Relaxed structures: La2O3

In La2O3, one O atom in 18 (4-fold site) was replaced by F or Cl. All runs used one cell of 30 atoms, in which the atoms and the lattice relaxed.

Cl substituting for O (4-fold site) in La2O3 (P-3m1), 1 in 18, relaxed in PBEsol:
{"group": "P31m", "cell": {"a": 6.879, "c": 12.091}, "sites": [["Cl", "1a", 0, 0, 0.8472], ["La", "1a", 0, 0, 0.1183], ["La", "1a", 0, 0, 0.612], ["La", "2b", "1/3", "2/3", 0.1297], ["La", "2b", "1/3", "2/3", 0.6177], ["La", "3c", 0, 0.3281, 0.3754], ["La", "3c", 0, 0.3848, 0.8796], ["O", "1a", 0, 0, 0.3195], ["O", "2b", "1/3", "2/3", 0.3268], ["O", "2b", "1/3", "2/3", 0.8156], ["O", "3c", 0, 0.3303, 0.1781], ["O", "3c", 0, 0.3369, 0.6731], ["O", "3c", 0, 0.65, 0.0043], ["O", "3c", 0, 0.6822, 0.4971]]}
